Relaxed structures: La2CuSbS5

In La2CuSbS5, one Sb atom in 4 was replaced by P, Hg or Bi. All runs used one cell of 36 atoms, in which the atoms and the lattice relaxed.

La2CuSbS5 (Ima2), relaxed in r2SCAN:
{"group": "Ima2", "cell": {"a": 13.303, "b": 7.605, "c": 7.707}, "sites": [["Cu", "4a", 0, 0, 0.0346], ["La", "4a", 0, 0, 0.4989], ["La", "4b", 0.25, 0.6372, 0.3862], ["S", "4b", 0.25, 0.011, 0.4983], ["S", "8c", 0.1019, 0.1572, 0.8317], ["S", "8c", 0.1043, 0.6817, 0.6708], ["Sb", "4b", 0.25, 0.177, 0.2208]]}

La2CuSbS5 (started in Ima2), relaxed in HSEsol:
{"group": "Cm", "cell": {"a": 10.654, "b": 13.151, "c": 7.477, "beta": 134.57}, "sites": [["Cu", "4b", 0.2829, 0.25, 0.533], ["La", "2a", 0.1376, 0.5, 0.522], ["La", "2a", 0.1376, 0, 0.2532], ["La", "4b", 0.248, 0.25, 0.998], ["S", "2a", 0.2504, 0, 0.9895], ["S", "2a", 0.2504, 0.5, 0.0113], ["S", "4b", 0.0787, 0.1482, 0.4897], ["S", "4b", 0.0788, 0.3518, 0.1679], ["S", "4b", 0.4249, 0.1445, 0.4942], ["S", "4b", 0.4249, 0.3555, 0.8555], ["Sb", "2a", 0.4676, 0.5, 0.5454], ["Sb", "2a", 0.4676, 0, 0.8898]]}

P substituting for Sb in La2CuSbS5 (Ima2), 1 in 4, relaxed in r2SCAN:
36
Lattice="6.63 -3.8171 3.8807 6.63 3.8171 -3.8807 0 7.5635 7.6918" pbc="T T T"
S 7.999 2.366 -1.284
Cu 6.566 3.752 -0.302
La 0.036 0.05 0.071
S 3.315 0.025 0.065
La 6.594 0.05 0.071
S 9.945 -0.106 0.164
La 9.945 2.761 0.898
S 7.982 5.001 1.25
S 1.355 2.619 1.306
S 5.275 2.619 1.306
P 9.945 -1.324 1.905
Sb 3.315 1.331 2.128
S 5.216 6.257 2.519
S 5.261 -1.451 2.597
S 7.976 1.424 2.551
S 11.914 1.424 2.551
Cu 6.985 7.26 3.376
Cu 6.694 -0.065 3.579
La 6.609 3.804 3.836
S 9.945 3.877 3.843
S 3.315 3.746 3.883
La 9.945 0.969 4.641
La 3.315 6.582 4.759
S 5.278 1.183 5.131
S 7.967 6.399 5.219
S 11.923 6.399 5.219
S 5.078 8.935 5.18
Sb 3.315 2.453 5.984
Sb 9.945 5.07 5.989
S 8.044 2.44 6.4
S 1.377 5.194 6.411
S 5.253 5.194 6.411
Cu 6.275 3.443 7.257
La 6.651 -0.013 7.717
La 3.315 4.799 8.573
S 8.182 5.118 9.061

P substituting for Sb in La2CuSbS5 (Ima2), 1 in 4, relaxed in PBEsol (doubtful: it relaxed to a cell whose proportions differ from the given one's by over 8%):
36
Lattice="6.5129 -3.732 3.8071 6.5129 3.732 -3.8071 0 7.3878 7.5389" pbc="T T T"
S 7.876 2.337 -1.312
Cu 6.482 3.682 -0.258
La 0.047 0.019 0.047
S 3.256 0.04 -0.012
La 6.466 0.019 0.047
La 6.51 7.431 -0.022
La 9.769 2.713 0.88
S 7.799 4.901 1.246
S 1.289 2.518 1.289
S 5.224 2.518 1.289
P 9.769 -1.334 1.866
Sb 3.256 1.256 2.157
S 7.866 1.319 2.444
S 11.673 1.319 2.444
S 5.106 6.122 2.416
S 5.15 -1.395 2.495
Cu 6.544 -0.05 3.549
Cu 6.457 7.449 3.557
S 9.769 3.76 3.725
S 3.256 3.625 3.754
La 6.516 3.699 3.785
La 9.769 0.898 4.557
La 3.256 6.404 4.64
S 7.8 6.237 5.038
S 11.739 6.237 5.038
S 5.226 1.169 5.053
S 5.092 8.691 5.074
Sb 3.256 2.422 5.947
Sb 9.769 4.918 5.918
S 7.92 2.39 6.223
S 1.353 4.992 6.229
S 5.16 4.992 6.229
Cu 6.569 3.717 7.364
S 9.769 7.242 7.64
La 3.256 4.665 8.396
S 7.934 4.959 8.882

P substituting for Sb in La2CuSbS5 (Ima2), 1 in 4, relaxed in HSE06:
36
Lattice="6.6232 -3.8022 3.8749 6.6232 3.8022 -3.8749 0 7.5267 7.673" pbc="T T T"
S 8.01 2.346 -1.293
Cu 6.516 3.699 -0.334
S 3.312 0.034 0.064
La 0.026 0.051 0.065
La 6.598 0.051 0.065
S 9.935 -0.105 0.175
La 9.935 2.76 0.887
S 1.364 2.59 1.34
S 5.259 2.59 1.34
S 7.987 4.999 1.272
P 9.935 -1.303 1.917
Sb 3.312 1.3 2.132
S 7.979 1.441 2.533
S 11.891 1.441 2.533
S 5.194 6.207 2.499
S 5.236 -1.456 2.582
Cu 6.978 7.219 3.352
Cu 6.731 -0.103 3.541
La 6.6 3.789 3.828
S 9.935 3.857 3.84
S 3.312 3.728 3.884
La 9.935 0.955 4.613
La 3.312 6.56 4.73
S 5.26 1.197 5.147
S 7.978 6.363 5.226
S 11.891 6.363 5.226
S 5.064 8.908 5.182
Sb 3.312 2.459 5.975
Sb 9.935 5.031 5.978
S 8.053 2.405 6.374
S 1.38 5.191 6.382
S 5.243 5.191 6.382
Cu 6.268 3.417 7.227
La 6.646 -0.013 7.703
La 3.312 4.774 8.533
S 8.182 5.106 9.057

P substituting for Sb in La2CuSbS5 (Ima2), 1 in 4, relaxed in HSEsol:
36
Lattice="6.5583 -3.7535 3.8204 6.5583 3.7535 -3.8204 0 7.4328 7.5677" pbc="T T T"
S 7.929 2.34 -1.298
Cu 6.474 3.674 -0.293
S 3.279 0.038 0.037
La 0.034 0.047 0.068
La 6.525 0.047 0.068
S 9.837 -0.104 0.152
La 9.837 2.736 0.871
S 1.336 2.546 1.32
S 5.222 2.546 1.32
S 7.891 4.947 1.254
P 9.837 -1.286 1.901
Sb 3.279 1.273 2.121
S 5.136 6.158 2.438
S 5.188 -1.414 2.522
S 7.904 1.4 2.479
S 11.771 1.4 2.479
Cu 6.877 7.146 3.348
Cu 6.643 -0.08 3.528
S 3.279 3.681 3.805
La 6.548 3.739 3.791
S 9.837 3.811 3.767
La 9.837 0.923 4.546
La 3.279 6.48 4.666
S 5.225 1.193 5.074
S 5.035 8.796 5.105
S 7.885 6.266 5.16
S 11.79 6.266 5.16
Sb 3.279 2.44 5.911
Sb 9.837 4.946 5.923
S 7.98 2.404 6.258
S 1.369 5.103 6.28
S 5.189 5.103 6.28
Cu 6.24 3.392 7.169
La 6.569 -0.014 7.611
La 3.279 4.7 8.423
S 8.081 5.043 8.926

Hg substituting for Sb in La2CuSbS5 (Ima2), 1 in 4, relaxed in r2SCAN:
36
Lattice="6.6512 -3.7786 3.8842 6.6512 3.7786 -3.8842 0 7.5418 7.7531" pbc="T T T"
S 8.051 2.515 -1.367
Cu 6.63 3.747 -0.193
S 3.326 0.055 -0.012
La 6.646 7.543 0.022
La 9.977 2.713 0.874
S 8.002 4.94 1.328
S 1.319 2.559 1.364
S 5.332 2.559 1.364
Hg 9.977 -1.165 2.042
Sb 3.326 1.235 2.118
S 5.251 -1.263 2.517
S 8.127 1.215 2.552
S 11.826 1.215 2.552
S 5.282 6.175 2.582
Cu 6.558 7.662 3.644
Cu 6.673 -0.031 3.692
S 3.326 3.721 3.898
La 6.657 3.764 3.907
S 9.977 3.809 3.906
La 9.977 1.034 4.849
La 3.326 6.606 4.791
S 7.993 6.323 5.121
S 11.96 6.323 5.121
S 5.301 1.162 5.212
S 5.378 8.704 5.257
Sb 3.326 2.469 6.022
Sb 9.977 5.158 6.049
S 1.393 5.085 6.391
S 5.258 5.085 6.391
S 8.021 2.397 6.466
Cu 6.745 3.883 7.529
S 9.977 7.55 7.492
La 6.698 7.519 7.736
La 13.256 7.519 7.736
La 3.326 4.81 8.635
S 7.924 4.925 9.141

Hg substituting for Sb in La2CuSbS5 (Ima2), 1 in 4, relaxed in PBEsol (doubtful: it relaxed to a cell whose proportions differ from the given one's by over 8%):
36
Lattice="6.5439 -3.6919 3.8286 6.5439 3.6919 -3.8286 0 7.3909 7.6636" pbc="T T T"
S 7.94 2.489 -1.387
Cu 6.514 3.63 -0.15
S 3.272 0.112 -0.045
La 6.536 7.375 0.05
La 9.816 2.665 0.875
S 7.845 4.84 1.319
S 1.241 2.478 1.408
S 5.303 2.478 1.408
Hg 9.816 -1.076 2.071
Sb 3.272 1.173 2.181
S 5.147 -1.203 2.441
S 8.011 1.144 2.502
S 11.62 1.144 2.502
S 5.181 6.072 2.513
Cu 6.466 7.504 3.603
Cu 6.574 -0.062 3.678
S 3.272 3.642 3.828
S 9.816 3.732 3.817
La 6.552 3.683 3.878
La 3.272 6.491 4.721
La 9.816 0.975 4.798
S 5.242 1.148 5.148
S 7.838 6.201 5.051
S 11.794 6.201 5.051
S 5.304 8.554 5.193
Sb 3.272 2.437 6.028
Sb 9.816 5.033 6.027
S 7.907 2.38 6.342
S 1.389 4.978 6.269
S 5.155 4.978 6.269
Cu 6.622 3.812 7.432
S 9.816 7.395 7.373
La 6.582 7.373 7.655
La 13.05 7.373 7.655
La 3.272 4.72 8.506
S 7.783 4.862 9.021

Hg substituting for Sb in La2CuSbS5 (Ima2), 1 in 4, relaxed in HSE06:
36
Lattice="6.606 -3.7763 3.8945 6.606 3.7763 -3.8945 0 7.517 7.7541" pbc="T T T"
S 7.991 2.481 -1.402
Cu 6.625 3.783 -0.21
S 3.303 0.032 0.003
La 6.607 7.529 0.021
La 9.909 2.713 0.836
S 1.324 2.542 1.383
S 5.282 2.542 1.383
S 7.954 4.933 1.368
Hg 9.909 -1.102 1.983
Sb 3.303 1.213 2.118
S 5.221 -1.296 2.493
S 8.105 1.184 2.523
S 11.713 1.184 2.523
S 5.23 6.117 2.59
Cu 6.393 7.721 3.604
Cu 6.587 0.007 3.685
S 3.303 3.699 3.924
La 6.605 3.753 3.915
S 9.909 3.772 3.923
La 9.909 1.012 4.844
La 3.303 6.583 4.792
S 7.95 6.279 5.12
S 11.868 6.279 5.12
S 5.258 1.156 5.263
S 5.329 8.71 5.32
Sb 3.303 2.472 6.041
Sb 9.909 5.116 6.039
S 1.381 5.071 6.392
S 5.225 5.071 6.392
S 7.982 2.34 6.485
Cu 6.819 3.945 7.499
S 9.909 7.531 7.454
La 6.649 7.492 7.743
La 13.169 7.492 7.743
La 3.303 4.767 8.628
S 7.883 4.934 9.214

Bi substituting for Sb in La2CuSbS5 (Ima2), 1 in 4, relaxed in r2SCAN:
36
Lattice="6.6578 -3.7979 3.8473 6.6578 3.7979 -3.8473 0 7.6382 7.7364" pbc="T T T"
S 8.047 2.429 -1.319
Cu 6.713 3.853 -0.268
S 3.329 0.068 0.026
La 6.657 7.617 0.037
La 9.987 2.758 0.869
S 1.379 2.614 1.27
S 5.279 2.614 1.27
S 8.014 5.003 1.323
Bi 9.987 -1.29 2.246
Sb 3.329 1.345 2.165
S 5.269 -1.369 2.529
S 8.07 1.363 2.547
S 11.903 1.363 2.547
S 5.287 6.239 2.567
Cu 6.602 0.055 3.58
Cu 6.648 7.649 3.62
S 3.329 3.731 3.875
La 6.659 3.819 3.884
S 9.987 3.908 3.893
La 6.648 11.407 3.873
La 9.987 1.114 4.811
La 3.329 6.603 4.761
S 5.301 1.205 5.17
S 8.015 6.414 5.16
S 11.958 6.414 5.16
S 5.338 8.797 5.172
Sb 3.329 2.472 6.021
Sb 9.987 5.189 6.046
S 8.028 2.441 6.414
S 1.401 5.194 6.398
S 5.257 5.194 6.398
Cu 6.668 3.851 7.467
La 6.667 7.609 7.72
S 9.987 7.568 7.682
La 3.329 4.871 8.619
S 7.977 4.999 9.019

Bi substituting for Sb in La2CuSbS5 (Ima2), 1 in 4, relaxed in PBEsol (doubtful: it relaxed to a cell whose proportions differ from the given one's by over 8%):
36
Lattice="6.5626 -3.7278 3.7781 6.5626 3.7278 -3.7781 0 7.4919 7.5921" pbc="T T T"
S 7.948 2.418 -1.331
Cu 6.603 3.769 -0.229
S 3.281 0.056 -0.005
La 6.567 7.475 0.034
La 9.844 2.729 0.868
S 1.332 2.542 1.243
S 5.231 2.542 1.243
S 7.875 4.936 1.295
Sb 3.281 1.287 2.205
Bi 9.844 -1.24 2.277
S 5.177 -1.31 2.447
S 7.96 1.313 2.462
S 11.727 1.313 2.462
S 5.195 6.156 2.478
Cu 6.522 0.041 3.549
Cu 6.57 7.49 3.571
S 3.281 3.657 3.766
La 6.558 3.747 3.812
S 9.844 3.836 3.781
La 6.558 11.198 3.809
La 9.844 1.074 4.721
La 3.281 6.494 4.676
S 5.25 1.209 5.073
S 7.872 6.269 5.067
S 11.816 6.269 5.067
S 5.283 8.655 5.065
Sb 3.281 2.458 5.994
Sb 9.844 5.062 6.012
S 1.398 5.061 6.237
S 5.165 5.061 6.237
S 7.93 2.428 6.256
Cu 6.556 3.762 7.349
S 9.844 7.423 7.509
La 6.568 7.471 7.587
La 3.281 4.756 8.463
S 7.842 4.927 8.844

Bi substituting for Sb in La2CuSbS5 (Ima2), 1 in 4, relaxed in HSE06:
36
Lattice="6.6463 -3.7817 3.8398 6.6463 3.7817 -3.8398 0 7.6119 7.7276" pbc="T T T"
S 8.046 2.395 -1.328
Cu 6.727 3.86 -0.295
S 3.323 0.064 0.034
La 6.645 7.586 0.039
La 9.969 2.752 0.853
S 1.392 2.591 1.293
S 5.255 2.591 1.293
S 8.014 4.998 1.355
Bi 9.969 -1.269 2.235
Sb 3.323 1.319 2.158
S 5.247 -1.387 2.512
S 8.071 1.379 2.536
S 11.867 1.379 2.536
S 5.265 6.195 2.555
Cu 6.566 0.079 3.545
Cu 6.622 7.633 3.597
S 3.323 3.72 3.878
La 6.648 3.805 3.879
S 9.969 3.891 3.899
La 6.637 11.36 3.869
La 3.323 6.583 4.742
La 9.969 1.102 4.794
S 5.278 1.216 5.195
S 8.015 6.375 5.18
S 11.924 6.375 5.18
S 5.318 8.774 5.197
Sb 3.323 2.491 6.013
Sb 9.969 5.144 6.036
S 8.027 2.414 6.395
S 1.414 5.192 6.379
S 5.233 5.192 6.379
Cu 6.671 3.851 7.437
S 9.969 7.542 7.682
La 6.656 7.578 7.709
La 3.323 4.845 8.597
S 7.974 4.993 9.037

Bi substituting for Sb in La2CuSbS5 (Ima2), 1 in 4, relaxed in HSEsol:
36
Lattice="6.583 -3.7357 3.7909 6.583 3.7357 -3.7909 0 7.5128 7.6227" pbc="T T T"
S 7.97 2.393 -1.327
Cu 6.64 3.792 -0.251
S 3.292 0.062 0.013
La 6.584 7.49 0.041
La 9.875 2.734 0.849
S 1.361 2.544 1.275
S 5.222 2.544 1.275
S 7.925 4.951 1.328
Bi 9.875 -1.239 2.228
Sb 3.292 1.286 2.152
S 5.196 -1.342 2.464
S 7.991 1.337 2.483
S 11.758 1.337 2.483
S 5.214 6.142 2.501
Cu 6.526 0.056 3.54
Cu 6.576 7.522 3.574
S 3.292 3.672 3.804
La 6.583 3.754 3.832
S 9.875 3.842 3.821
La 6.573 11.223 3.825
La 9.875 1.075 4.729
La 3.292 6.512 4.678
S 5.241 1.215 5.119
S 7.924 6.282 5.107
S 11.825 6.282 5.107
S 5.279 8.679 5.115
Sb 3.292 2.473 5.956
Sb 9.875 5.068 5.976
S 7.952 2.406 6.292
S 1.4 5.103 6.274
S 5.183 5.103 6.274
Cu 6.59 3.786 7.365
S 9.875 7.445 7.558
La 6.593 7.487 7.616
La 3.292 4.77 8.481
S 7.887 4.944 8.906
